Relaxed structures: AuIn2Sb2

Hydrostatic pressure was applied to AuIn2Sb2. The atoms and the lattice relaxed at each pressure.

AuIn2Sb2 (P-3m1), at 0.5 GPa, relaxed in PBE (VASP) (doubtful: the cell's symmetry or starting geometry may have kept it from a lower structure):
{"group": "P-3m1", "cell": {"a": 3.398, "c": 25.504}, "sites": [["Au", "2d", "1/3", "2/3", 0.4594], ["In", "2d", "1/3", "2/3", 0.6221], ["In", "2d", "1/3", "2/3", 0.8386], ["Sb", "2d", "1/3", "2/3", 0.0514], ["Sb", "2d", "1/3", "2/3", 0.2701]]}

AuIn2Sb2 (P-3m1), at 1 GPa, relaxed in PBE (VASP) (doubtful: the cells may differ in a second way, such as a distortion that only some of them made, so their differences needn't come from the stated change):
{"group": "P-3m1", "cell": {"a": 3.345, "c": 25.941}, "sites": [["Au", "2d", "1/3", "2/3", 0.4596], ["In", "2d", "1/3", "2/3", 0.622], ["In", "2d", "1/3", "2/3", 0.8361], ["Sb", "2d", "1/3", "2/3", 0.0556], ["Sb", "2d", "1/3", "2/3", 0.2721]]}

AuIn2Sb2 (P-3m1), at 2 GPa, relaxed in PBE (VASP) (doubtful):
{"group": "P-3m1", "cell": {"a": 3.322, "c": 25.834}, "sites": [["Au", "2d", "1/3", "2/3", 0.4594], ["In", "2d", "1/3", "2/3", 0.6229], ["In", "2d", "1/3", "2/3", 0.8365], ["Sb", "2d", "1/3", "2/3", 0.0556], ["Sb", "2d", "1/3", "2/3", 0.2714]]}
